Relaxed structures: RuIrCu6Al8

A uniaxial stress strained RuIrCu6Al8 along [100]. Positive strain is tensile. Indices refer to the conventional cell of the ordered crystal (Cmmm). On the tetragonal axes of the simpler crystal in which Ru and Ir aren't told apart, [100] is of the type <100>. The atoms and the rest of the lattice relaxed, so that the only stress is the imposed one.

RuIrCu6Al8 (Cmmm), relaxed in revPBE (SIESTA):
{"group": "Cmmm", "cell": {"a": 6.04, "b": 23.161, "c": 3.131}, "sites": [["Al", "8p", 0.2462, 0.4381, 0], ["Al", "8p", 0.2479, 0.1872, 0], ["Cu", "4j", 0, 0.1258, 0.5], ["Cu", "4j", 0, 0.2504, 0.5], ["Cu", "4j", 0, 0.3727, 0.5], ["Ir", "2d", 0, 0, 0.5], ["Ru", "2c", 0, 0.5, 0.5]]}

RuIrCu6Al8 (Cmmm), -0.5% uniaxial strain along [100], relaxed in PBE (VASP):
{"group": "Cmmm", "cell": {"a": 5.981, "b": 23.12, "c": 3.112}, "sites": [["Al", "8p", 0.2461, 0.4381, 0], ["Al", "8p", 0.2481, 0.1871, 0], ["Cu", "4j", 0, 0.1259, 0.5], ["Cu", "4j", 0, 0.2505, 0.5], ["Cu", "4j", 0, 0.3729, 0.5], ["Ir", "2d", 0, 0, 0.5], ["Ru", "2c", 0, 0.5, 0.5]]}

RuIrCu6Al8 (Cmmm), -0.5% uniaxial strain along [100], relaxed in revPBE (SIESTA):
{"group": "Cmmm", "cell": {"a": 6.008, "b": 23.238, "c": 3.133}, "sites": [["Al", "8p", 0.2463, 0.4382, 0], ["Al", "8p", 0.2479, 0.1871, 0], ["Cu", "4j", 0, 0.1257, 0.5], ["Cu", "4j", 0, 0.2504, 0.5], ["Cu", "4j", 0, 0.3729, 0.5], ["Ir", "2d", 0, 0, 0.5], ["Ru", "2c", 0, 0.5, 0.5]]}

RuIrCu6Al8 (Cmmm), +0.5% uniaxial strain along [100], relaxed in PBE (VASP):
{"group": "Cmmm", "cell": {"a": 6.041, "b": 22.969, "c": 3.108}, "sites": [["Al", "8p", 0.2461, 0.4379, 0], ["Al", "8p", 0.248, 0.1873, 0], ["Cu", "4j", 0, 0.1262, 0.5], ["Cu", "4j", 0, 0.2505, 0.5], ["Cu", "4j", 0, 0.3726, 0.5], ["Ir", "2d", 0, 0, 0.5], ["Ru", "2c", 0, 0.5, 0.5]]}

RuIrCu6Al8 (Cmmm), +0.5% uniaxial strain along [100], relaxed in revPBE (SIESTA):
{"group": "Cmmm", "cell": {"a": 6.069, "b": 23.105, "c": 3.127}, "sites": [["Al", "8p", 0.2462, 0.438, 0], ["Al", "8p", 0.2478, 0.1872, 0], ["Cu", "4j", 0, 0.1259, 0.5], ["Cu", "4j", 0, 0.2505, 0.5], ["Cu", "4j", 0, 0.3726, 0.5], ["Ir", "2d", 0, 0, 0.5], ["Ru", "2c", 0, 0.5, 0.5]]}

RuIrCu6Al8 (Cmmm), +1% uniaxial strain along [100], relaxed in PBE (VASP):
{"group": "Cmmm", "cell": {"a": 6.071, "b": 22.932, "c": 3.1}, "sites": [["Al", "8p", 0.246, 0.4379, 0], ["Al", "8p", 0.2479, 0.1873, 0], ["Cu", "4j", 0, 0.1262, 0.5], ["Cu", "4j", 0, 0.2505, 0.5], ["Cu", "4j", 0, 0.3725, 0.5], ["Ir", "2d", 0, 0, 0.5], ["Ru", "2c", 0, 0.5, 0.5]]}

RuIrCu6Al8 (Cmmm), +1% uniaxial strain along [100], relaxed in revPBE (SIESTA):
{"group": "Cmmm", "cell": {"a": 6.099, "b": 23.066, "c": 3.12}, "sites": [["Al", "8p", 0.2461, 0.4379, 0], ["Al", "8p", 0.2477, 0.1873, 0], ["Cu", "4j", 0, 0.126, 0.5], ["Cu", "4j", 0, 0.2505, 0.5], ["Cu", "4j", 0, 0.3725, 0.5], ["Ir", "2d", 0, 0, 0.5], ["Ru", "2c", 0, 0.5, 0.5]]}

RuIrCu6Al8 (Cmmm), +1% uniaxial strain along [100], other dimensions held, relaxed in PBE (VASP):
{"group": "Cmmm", "cell": {"a": 6.071, "b": 23.033, "c": 3.112}, "sites": [["Al", "8p", 0.2461, 0.438, 0], ["Al", "8p", 0.2479, 0.1872, 0], ["Cu", "4j", 0, 0.1261, 0.5], ["Cu", "4j", 0, 0.2505, 0.5], ["Cu", "4j", 0, 0.3727, 0.5], ["Ir", "2d", 0, 0, 0.5], ["Ru", "2c", 0, 0.5, 0.5]]}

RuIrCu6Al8 (Cmmm), +1% uniaxial strain along [100], other dimensions held, relaxed in revPBE (SIESTA):
{"group": "Cmmm", "cell": {"a": 6.099, "b": 23.158, "c": 3.132}, "sites": [["Al", "8p", 0.2462, 0.4381, 0], ["Al", "8p", 0.2476, 0.1872, 0], ["Cu", "4j", 0, 0.1258, 0.5], ["Cu", "4j", 0, 0.2505, 0.5], ["Cu", "4j", 0, 0.3726, 0.5], ["Ir", "2d", 0, 0, 0.5], ["Ru", "2c", 0, 0.5, 0.5]]}
